Relaxed structures: GaAl4P2As3

One point defect at a time was put into GaAl4P2As3: Al vacancy (site 2 of 4); P vacancy (next to 4 Al). The perfect cell has 30 atoms. Its lattice was held, and the atoms relaxed.

GaAl4P2As3 (Imm2), relaxed in BEEF-vdW (VASP):
{"group": "Imm2", "cell": {"a": 3.997, "b": 3.998, "c": 28.229}, "sites": [["Al", "2a", 0, 0, 0.0015], ["Al", "2a", 0, 0, 0.1997], ["Al", "2a", 0, 0, 0.3988], ["Al", "2a", 0, 0, 0.5967], ["As", "2b", 0, 0.5, 0.251], ["As", "2b", 0, 0.5, 0.4502], ["As", "2b", 0, 0.5, 0.6482], ["Ga", "2a", 0, 0, 0.8032], ["P", "2b", 0, 0.5, 0.0492], ["P", "2b", 0, 0.5, 0.8515]]}

A neutral Al vacancy (site 2 of 4) in GaAl4P2As3 (Imm2), 30-atom cell, spin-polarized, relaxed in r2SCAN (VASP):
29
Lattice="3.9553 3.9551 0 7.9105 -3.9551 0 -1.9776 -1.9776 -13.9638" pbc="T T T"
As 5.932 -3.956 -12.576
As 1.979 0.001 -12.576
As 5.933 0 -12.579
Al 3.958 -3.954 -11.14
Al 0 0 -11.135
Al 3.952 -0.001 -11.14
P 0.002 -1.983 -9.8
P 3.955 -1.978 -9.802
P 7.908 -1.972 -9.8
Ga 1.98 -1.984 -8.452
Ga 5.931 -1.971 -8.452
Ga 1.978 1.978 -8.448
As 5.946 -3.943 -7.018
As 1.965 -0.012 -7.018
As 5.933 0 -6.997
Al 3.928 0.016 -5.568
Al 7.938 -0.016 -5.568
Al 0 0 -5.541
As 3.955 -1.978 -4.167
As 8.001 -1.975 -4.12
As 3.865 1.975 -4.12
Al 5.974 -1.967 -2.742
Al 5.892 1.967 -2.742
P 1.981 -0.083 -1.353
P 5.933 0 -1.389
P 9.885 0.083 -1.353
Al 0 0 -0.072
Al 3.961 0.011 -0.064
Al 7.904 -0.011 -0.064

A neutral Al vacancy (site 2 of 4) in GaAl4P2As3 (Imm2), 30-atom cell, spin-polarized, relaxed in PBEsol (Quantum ESPRESSO) (doubtful):
29
Lattice="3.9546 3.9551 0 7.9093 -3.9551 0 -1.9773 -1.9775 -13.9532" pbc="T T T"
As 5.935 -3.957 -12.59
As 1.974 0.002 -12.59
As 5.932 0 -12.58
Al 3.962 -3.952 -11.145
Al 0 0 -11.137
Al 3.947 -0.003 -11.145
P 0.001 -1.986 -9.789
P 3.955 -1.978 -9.792
P 7.908 -1.969 -9.789
Ga 1.981 -1.989 -8.445
Ga 5.928 -1.966 -8.445
Ga 1.977 1.978 -8.436
As 5.95 -3.939 -7
As 1.96 -0.016 -7
As 5.932 0 -6.975
Al 0 0 -5.481
Al 3.922 0.042 -5.531
Al 7.942 -0.042 -5.531
As 3.955 -1.978 -4.152
As 8.112 -1.976 -4.033
As 3.752 1.976 -4.033
Al 6.003 -1.989 -2.703
Al 5.861 1.989 -2.703
P 1.973 0.016 -1.451
P 9.891 -0.016 -1.451
P 5.932 0 -1.377
Al 0 0 -0.146
Al 3.915 0.004 -0.105
Al 7.949 -0.004 -0.105

A neutral Al vacancy (site 2 of 4) in GaAl4P2As3 (Imm2), 30-atom cell, spin-polarized, relaxed in BEEF-vdW (VASP) (doubtful):
29
Lattice="3.9984 3.9971 0 7.9968 -3.9971 0 -1.9992 -1.9986 -14.1147" pbc="T T T"
As 6 -4.001 -12.729
As 1.996 0.003 -12.729
As 5.998 0 -12.719
Al 4.006 -3.996 -11.275
Al 0 0 -11.27
Al 3.991 -0.001 -11.275
P 0.002 -2.003 -9.927
P 3.998 -1.999 -9.929
P 7.995 -1.994 -9.927
Ga 2.002 -2.007 -8.558
Ga 5.994 -1.99 -8.558
Ga 1.999 1.999 -8.551
As 6.008 -3.985 -7.082
As 1.988 -0.012 -7.082
As 5.998 0 -7.065
Al 0 0 -5.569
Al 3.974 0.028 -5.605
Al 8.021 -0.028 -5.605
As 3.998 -1.999 -4.197
As 8.101 -1.996 -4.121
As 3.895 1.996 -4.121
Al 6.043 -1.997 -2.713
Al 5.952 1.997 -2.713
P 2.002 -0.041 -1.407
P 5.998 0 -1.381
P 9.993 0.041 -1.407
Al 0 0 -0.121
Al 3.977 0.007 -0.085
Al 8.019 -0.007 -0.085

A neutral P vacancy (next to 4 Al) in GaAl4P2As3 (Imm2), 30-atom cell, spin-polarized, relaxed in r2SCAN (VASP):
29
Lattice="3.9553 3.9551 0 7.9105 -3.9551 0 -1.9776 -1.9776 -13.9638" pbc="T T T"
As 1.978 0 -12.799
As 5.95 -3.976 -12.578
As 5.915 0.021 -12.578
Al 0.05 0.015 -11.207
Al 3.905 -0.015 -11.207
Al 3.955 -3.955 -11.147
P 0 -1.978 -9.843
P 3.949 -1.97 -9.818
P 7.917 -1.985 -9.818
Ga 1.976 -1.977 -8.456
Ga 5.933 -1.978 -8.458
Ga 1.979 1.977 -8.456
As 5.943 -3.961 -7
As 1.978 0 -6.973
As 5.923 0.006 -7
Al 7.911 0 -5.574
Al -0.015 -0.056 -5.51
Al 3.97 0.056 -5.51
As 3.933 -1.959 -4.142
As 7.933 -1.996 -4.142
As 3.955 1.978 -3.914
Al 5.933 -1.978 -2.755
Al 9.763 -2.068 -2.505
Al 6.058 2.068 -2.505
P 5.961 -0.028 -1.377
P 9.86 0.028 -1.377
Al 7.998 -3.832 -0.243
Al 3.868 -0.123 -0.243
Al 7.911 0 0

A neutral P vacancy (next to 4 Al) in GaAl4P2As3 (Imm2), 30-atom cell, spin-polarized, relaxed in PBEsol (Quantum ESPRESSO):
29
Lattice="3.9546 3.9551 0 7.9093 -3.9551 0 -1.9773 -1.9775 -13.9532" pbc="T T T"
Al 5.932 -1.978 -13.949
As 1.977 0 -12.819
As 5.956 -3.99 -12.577
As 5.908 0.034 -12.577
Al 0.06 0.017 -11.205
Al 3.895 -0.017 -11.205
Al 3.955 -3.955 -11.145
P 0 -1.978 -9.838
P 3.95 -1.971 -9.813
P 7.914 -1.984 -9.813
Ga 1.978 -1.977 -8.456
Ga 5.932 -1.978 -8.457
Ga 1.977 1.977 -8.456
As 5.941 -3.96 -6.997
As 1.977 0 -6.969
As 5.923 0.005 -6.997
Al 7.909 0 -5.562
Al -0.017 -0.066 -5.496
Al 3.972 0.066 -5.496
As 3.916 -1.953 -4.128
As 7.948 -2.002 -4.128
As 3.955 1.978 -3.877
Al 5.932 -1.978 -2.757
Al 9.763 -2.099 -2.458
Al 6.055 2.099 -2.458
P 5.958 -0.027 -1.376
P 9.861 0.027 -1.376
Al 8.028 -3.834 -0.283
Al 3.836 -0.121 -0.283

A neutral P vacancy (next to 4 Al) in GaAl4P2As3 (Imm2), 30-atom cell, spin-polarized, relaxed in BEEF-vdW (VASP):
29
Lattice="3.9984 3.9971 0 7.9968 -3.9971 0 -1.9992 -1.9986 -14.1147" pbc="T T T"
As 1.999 0 -12.948
As 6.015 -4.019 -12.721
As 5.98 0.021 -12.721
Al 3.998 -3.997 -11.271
Al 0.051 0.014 -11.335
Al 3.947 -0.014 -11.335
P 0 -1.999 -9.969
P 3.992 -1.99 -9.944
P 8.003 -2.007 -9.944
Ga 1.999 -1.997 -8.558
Ga 5.998 -1.999 -8.559
Ga 2 1.997 -8.558
As 6.008 -4.004 -7.068
As 5.987 0.007 -7.068
As 1.999 0 -7.038
Al -0.016 -0.059 -5.557
Al 7.997 0 -5.625
Al 4.014 0.059 -5.557
As 3.975 -1.979 -4.174
As 8.02 -2.018 -4.174
As 3.998 1.999 -3.937
Al 5.998 -1.999 -2.774
Al 9.866 -2.092 -2.508
Al 6.128 2.092 -2.508
P 6.03 -0.031 -1.39
P 9.964 0.031 -1.39
Al 8.082 -3.87 -0.261
Al 3.913 -0.127 -0.261
Al 7.997 0 -0.006
